Relaxed structures: MgPbSe2

In MgPbSe2, one Mg atom in 7 was replaced by Al or Bi. All runs used one cell of 28 atoms, in which the atoms and the lattice relaxed.

MgPbSe2 (R3m), relaxed in r2SCAN:
{"group": "R3m", "cell": {"a": 4.031, "c": 21.277}, "sites": [["Mg", "3a", 0, 0, 0.1689], ["Pb", "3a", 0, 0, 0], ["Se", "3a", 0, 0, 0.5698], ["Se", "3a", 0, 0, 0.7612]]}

Al substituting for Mg in MgPbSe2 (R3m), 1 in 7, relaxed in r2SCAN:
{"group": "R3", "cell": {"a": 10.543, "c": 21.489}, "sites": [["Al", "3a", 0, 0, 0.5477], ["Mg", "9b", 0.0478, 0.8097, 0.2132], ["Mg", "9b", 0.1424, 0.4263, 0.5459], ["Pb", "3a", 0, 0, 0.7196], ["Pb", "9b", 0.0444, 0.8083, 0.3812], ["Pb", "9b", 0.1454, 0.4304, 0.7134], ["Se", "3a", 0, 0, 0.1437], ["Se", "3a", 0, 0, 0.953], ["Se", "9b", 0.0469, 0.8189, 0.6151], ["Se", "9b", 0.0503, 0.8125, 0.8115], ["Se", "9b", 0.1438, 0.4285, 0.9519], ["Se", "9b", 0.1534, 0.4402, 0.1466]]}

Al substituting for Mg in MgPbSe2 (R3m), 1 in 7, relaxed in PBEsol:
{"group": "R3", "cell": {"a": 10.461, "c": 21.286}, "sites": [["Al", "3a", 0, 0, 0.5475], ["Mg", "9b", 0.0482, 0.8099, 0.2133], ["Mg", "9b", 0.1427, 0.4271, 0.5462], ["Pb", "3a", 0, 0, 0.7186], ["Pb", "9b", 0.0454, 0.808, 0.381], ["Pb", "9b", 0.1444, 0.4303, 0.7141], ["Se", "3a", 0, 0, 0.1433], ["Se", "3a", 0, 0, 0.9529], ["Se", "9b", 0.0469, 0.8191, 0.6156], ["Se", "9b", 0.0503, 0.8118, 0.811], ["Se", "9b", 0.1438, 0.4285, 0.9521], ["Se", "9b", 0.1527, 0.44, 0.146]]}

Bi substituting for Mg in MgPbSe2 (R3m), 1 in 7, relaxed in r2SCAN:
{"group": "R3", "cell": {"a": 10.693, "c": 21.739}, "sites": [["Bi", "3a", 0, 0, 0.2651], ["Mg", "9b", 0.0445, 0.8105, 0.927], ["Mg", "9b", 0.1464, 0.4332, 0.2607], ["Pb", "3a", 0, 0, 0.4426], ["Pb", "9b", 0.037, 0.8243, 0.0928], ["Pb", "9b", 0.1498, 0.4287, 0.4294], ["Se", "3a", 0, 0, 0.6669], ["Se", "3a", 0, 0, 0.8571], ["Se", "9b", 0.0471, 0.7992, 0.3334], ["Se", "9b", 0.0479, 0.8117, 0.5251], ["Se", "9b", 0.1315, 0.413, 0.8565], ["Se", "9b", 0.1401, 0.4267, 0.6648]]}

Bi substituting for Mg in MgPbSe2 (R3m), 1 in 7, relaxed in PBEsol:
{"group": "R3", "cell": {"a": 10.582, "c": 21.529}, "sites": [["Bi", "3a", 0, 0, 0.451], ["Mg", "9b", 0.0447, 0.2337, 0.1205], ["Mg", "9b", 0.1439, 0.7106, 0.4533], ["Pb", "3a", 0, 0, 0.2762], ["Pb", "9b", 0.0517, 0.2344, 0.9523], ["Pb", "9b", 0.145, 0.7049, 0.2869], ["Se", "3a", 0, 0, 0.0489], ["Se", "3a", 0, 0, 0.8566], ["Se", "9b", 0.0456, 0.2392, 0.7151], ["Se", "9b", 0.0511, 0.2511, 0.5251], ["Se", "9b", 0.1324, 0.7135, 0.0456], ["Se", "9b", 0.1414, 0.7116, 0.8567]]}
